Relaxed structures: Y2B3C

In Y2B3C, every Y atom was replaced by Sc, La, Lu or Hf. Each began in the structure of Y2B3C, and the atoms and the lattice relaxed within its symmetry.

Y2B3C (Imm2), relaxed in LDA (VASP):
{"group": "Imm2", "cell": {"a": 3.117, "b": 7.718, "c": 5.403}, "sites": [["B", "2a", 0, 0, 0.3272], ["B", "2a", 0, 0, 0.6699], ["B", "2b", 0, 0.5, 0.3409], ["C", "2b", 0, 0.5, 0.6621], ["Y", "4d", 0, 0.2506, 0.9999]]}

Y2B3C (Imm2), relaxed in r2SCAN-L (VASP):
{"group": "Imm2", "cell": {"a": 3.168, "b": 7.811, "c": 5.484}, "sites": [["B", "2a", 0, 0, 0.3292], ["B", "2a", 0, 0, 0.6706], ["B", "2b", 0, 0.5, 0.3391], ["C", "2b", 0, 0.5, 0.6613], ["Y", "4d", 0, 0.2504, 0.9999]]}

Y2B3C (Imm2), relaxed in r2SCAN+SOC (our DFT code):
{"group": "Imm2", "cell": {"a": 3.167, "b": 7.839, "c": 5.485}, "sites": [["B", "2a", 0, 0, 0.3287], ["B", "2a", 0, 0, 0.6706], ["B", "2b", 0, 0.5, 0.3395], ["C", "2b", 0, 0.5, 0.6613], ["Y", "4d", 0, 0.2505, 0.9999]]}

Y2B3C (Imm2), relaxed in HSE06 (our DFT code):
{"group": "Imm2", "cell": {"a": 3.157, "b": 7.785, "c": 5.466}, "sites": [["B", "2a", 0, 0, 0.3283], ["B", "2a", 0, 0, 0.6704], ["B", "2b", 0, 0.5, 0.3402], ["C", "2b", 0, 0.5, 0.6613], ["Y", "4d", 0, 0.2504, 0.9999]]}

Sc2B3C (Imm2), relaxed in PBEsol (our DFT code):
{"group": "Imm2", "cell": {"a": 3.014, "b": 7.037, "c": 5.229}, "sites": [["B", "2a", 0, 0, 0.3278], ["B", "2a", 0, 0, 0.6684], ["B", "2b", 0, 0.5, 0.3403], ["C", "2b", 0, 0.5, 0.6638], ["Sc", "4d", 0, 0.2505, 0.9999]]}

Sc2B3C (Imm2), relaxed in HSE06 (our DFT code):
{"group": "Imm2", "cell": {"a": 3.024, "b": 7.078, "c": 5.242}, "sites": [["B", "2a", 0, 0, 0.3283], ["B", "2a", 0, 0, 0.6688], ["B", "2b", 0, 0.5, 0.3397], ["C", "2b", 0, 0.5, 0.6636], ["Sc", "4d", 0, 0.2504, 0.9998]]}

La2B3C (Imm2), relaxed in HSE06 (our DFT code):
{"group": "Imm2", "cell": {"a": 3.162, "b": 8.832, "c": 5.483}, "sites": [["B", "2a", 0, 0, 0.3227], ["B", "2a", 0, 0, 0.6735], ["B", "2b", 0, 0.5, 0.3455], ["C", "2b", 0, 0.5, 0.659], ["La", "4d", 0, 0.2531, 0.9996]]}

Lu2B3C (Imm2), relaxed in PBEsol (our DFT code):
{"group": "Imm2", "cell": {"a": 3.095, "b": 7.385, "c": 5.364}, "sites": [["B", "2a", 0, 0, 0.3285], ["B", "2a", 0, 0, 0.6691], ["B", "2b", 0, 0.5, 0.3396], ["C", "2b", 0, 0.5, 0.6631], ["Lu", "4d", 0, 0.2504, 0.9998]]}

Lu2B3C (Imm2), relaxed in HSE06 (our DFT code):
{"group": "Imm2", "cell": {"a": 3.115, "b": 7.497, "c": 5.393}, "sites": [["B", "2a", 0, 0, 0.3289], ["B", "2a", 0, 0, 0.6697], ["B", "2b", 0, 0.5, 0.3393], ["C", "2b", 0, 0.5, 0.6624], ["Lu", "4d", 0, 0.2504, 0.9998]]}

Hf2B3C (Imm2), relaxed in LDA (VASP):
{"group": "Imm2", "cell": {"a": 3.019, "b": 7.031, "c": 5.223}, "sites": [["B", "2a", 0, 0, 0.3274], ["B", "2a", 0, 0, 0.6691], ["B", "2b", 0, 0.5, 0.3413], ["C", "2b", 0, 0.5, 0.6623], ["Hf", "4d", 0, 0.2531, 0]]}

Hf2B3C (Imm2), relaxed in r2SCAN-L (VASP):
{"group": "Imm2", "cell": {"a": 3.042, "b": 7.21, "c": 5.262}, "sites": [["B", "2a", 0, 0, 0.3275], ["B", "2a", 0, 0, 0.6703], ["B", "2b", 0, 0.5, 0.3413], ["C", "2b", 0, 0.5, 0.6615], ["Hf", "4d", 0, 0.2547, 0.9997]]}

Hf2B3C (Imm2), relaxed in r2SCAN+SOC (our DFT code):
{"group": "Imm2", "cell": {"a": 3.045, "b": 7.169, "c": 5.267}, "sites": [["B", "2a", 0, 0, 0.3274], ["B", "2a", 0, 0, 0.6701], ["B", "2b", 0, 0.5, 0.3417], ["C", "2b", 0, 0.5, 0.6617], ["Hf", "4d", 0, 0.2553, 0.9996]]}

Hf2B3C (Imm2), relaxed in HSE06 (our DFT code):
{"group": "Imm2", "cell": {"a": 3.048, "b": 7.139, "c": 5.268}, "sites": [["B", "2a", 0, 0, 0.3272], ["B", "2a", 0, 0, 0.6701], ["B", "2b", 0, 0.5, 0.3418], ["C", "2b", 0, 0.5, 0.6617], ["Hf", "4d", 0, 0.255, 0.9996]]}

Hf2B3C (Imm2), held on the lattice of Y2B3C, relaxed in r2SCAN (our DFT code):
{"group": "Imm2", "cell": {"a": 3.167, "b": 7.84, "c": 5.485}, "sites": [["B", "2a", 0, 0, 0.3251], ["B", "2a", 0, 0, 0.6737], ["B", "2b", 0, 0.5, 0.3446], ["C", "2b", 0, 0.5, 0.6598], ["Hf", "4d", 0, 0.2596, 0.9984]]}

Hf2B3C (Imm2), held on the lattice of Y2B3C, relaxed in PBEsol (our DFT code):
{"group": "Imm2", "cell": {"a": 3.142, "b": 7.752, "c": 5.445}, "sites": [["B", "2a", 0, 0, 0.325], ["B", "2a", 0, 0, 0.6724], ["B", "2b", 0, 0.5, 0.3444], ["C", "2b", 0, 0.5, 0.6605], ["Hf", "4d", 0, 0.2577, 0.9989]]}

Hf2B3C (Imm2), held on the lattice of Y2B3C, relaxed in HSE06 (our DFT code):
{"group": "Imm2", "cell": {"a": 3.157, "b": 7.785, "c": 5.466}, "sites": [["B", "2a", 0, 0, 0.3241], ["B", "2a", 0, 0, 0.6742], ["B", "2b", 0, 0.5, 0.3455], ["C", "2b", 0, 0.5, 0.6606], ["Hf", "4d", 0, 0.2622, 0.9978]]}
